Relaxed structures: NbAs

Biaxial strain was applied to NbAs in the (100) plane. Positive strain is tensile. The atoms and the rest of the lattice relaxed, so that the only stress is the imposed one.

NbAs (I41md), -3% biaxial strain in the (100) plane, relaxed in PBEsol (GPAW):
{"group": "Imm2", "cell": {"a": 3.335, "b": 3.544, "c": 11.245}, "sites": [["As", "2a", 0, 0, 0.08], ["As", "2b", 0, 0.5, 0.3321], ["Nb", "2a", 0, 0, 0.5003], ["Nb", "2b", 0, 0.5, 0.7529]]}

NbAs (I41md), -1.5% biaxial strain in the (100) plane, relaxed in PBEsol (GPAW):
{"group": "Imm2", "cell": {"a": 3.387, "b": 3.491, "c": 11.419}, "sites": [["As", "2a", 0, 0, 0.3321], ["As", "2b", 0, 0.5, 0.0811], ["Nb", "2a", 0, 0, 0.7516], ["Nb", "2b", 0, 0.5, 0.5005]]}

NbAs (I41md), +1.5% biaxial strain in the (100) plane, relaxed in PBEsol (GPAW):
{"group": "Imm2", "cell": {"a": 3.391, "b": 3.49, "c": 11.767}, "sites": [["As", "2a", 0, 0, 0.9171], ["As", "2b", 0, 0.5, 0.1679], ["Nb", "2a", 0, 0, 0.4992], ["Nb", "2b", 0, 0.5, 0.7506]]}

NbAs (I41md), +3% biaxial strain in the (100) plane, relaxed in PBEsol (GPAW):
{"group": "Imm2", "cell": {"a": 3.345, "b": 3.542, "c": 11.941}, "sites": [["As", "2a", 0, 0, 0.1679], ["As", "2b", 0, 0.5, 0.9164], ["Nb", "2a", 0, 0, 0.7516], ["Nb", "2b", 0, 0.5, 0.4989]]}

NbAs (I41md), +3% biaxial strain in the (100) plane, other dimensions held, relaxed in PBEsol (GPAW):
{"group": "Imm2", "cell": {"a": 3.438, "b": 3.542, "c": 11.941}, "sites": [["As", "2a", 0, 0, 0.917], ["As", "2b", 0, 0.5, 0.1679], ["Nb", "2a", 0, 0, 0.4992], ["Nb", "2b", 0, 0.5, 0.7507]]}
